Tetragonal K2Ag2TiTe4 from first principles

This crystal was built from Cs2Ag2TiS4 (P42/mcm) by replacing S by Te, then replacing Cs by K.

The geometry is from r2SCAN (VASP, 450 eV cutoff) under symmetry constraints. Single-point runs followed with the hybrid HSE06 (VASP). Values from PBEsol (Quantum ESPRESSO) and the machine-learned potential PET-OMat-S+D3(BJ) follow a separate relaxation.

Computing times, on virtual CPUs of a shared Intel Xeon server
Method | k-points | One run
r2SCAN (VASP) | 3×3×1 | not given
r2SCAN (GPAW) | 3×3×1 | 7.4 min on 6 CPUs
PBEsol (Quantum ESPRESSO) | 3×3×1 | not given
SCAN (VASP) | 3×3×1 | not given
HSE06 (VASP) | 2×2×1 | not given
PET-OMat-S+D3(BJ) | n/a | under 1 s on 1 CPU
One run is the wall time to compute the 18-atom cell from scratch, at fixed geometry with those k-points, plus any analysis of its bands, orbitals and charges, which differs between methods.

Spin-orbit coupling is left out of the properties listed below, though the crystal holds Te.

Tetragonal, P42/mcm (No. 132), with a = 6.389 Å, c = 14.689 Å
Te 8o (0.268, 0.268, 0.3601)
Ti 2d (1/2, 1/2, 1/4)
Ag 4e (0, 1/2, 1/4)
K 4i (0.249, 0.249, 0)

At 0 K, PET-OMat-S+D3(BJ) finds no imaginary vibration in a supercell of 72 atoms.

Property | Method and value
Band gap (eV) | r2SCAN gives 1.03, HSE06 gives 1.45, PBEsol gives 0.78
Formation energy (eV/atom) | r2SCAN gives −0.826, PBEsol gives −0.656, PET-OMat-S+D3(BJ) gives −0.654
Volume per atom (Å³) | r2SCAN gives 33.32, PBEsol gives 31.60, PET-OMat-S+D3(BJ) gives 31.13
Bulk modulus (GPa) | PET-OMat-S+D3(BJ) gives 25
Harmonic-mean electron mass (m_e) | r2SCAN gives 1.007

In r2SCAN the gap is indirect; the valence edge is mainly Te p and Ag d; the conduction edge is mainly Ti d. Local-orbital PBEsol in the program SIESTA disagrees on the harmonic-mean electron mass, giving 1.309 m_e.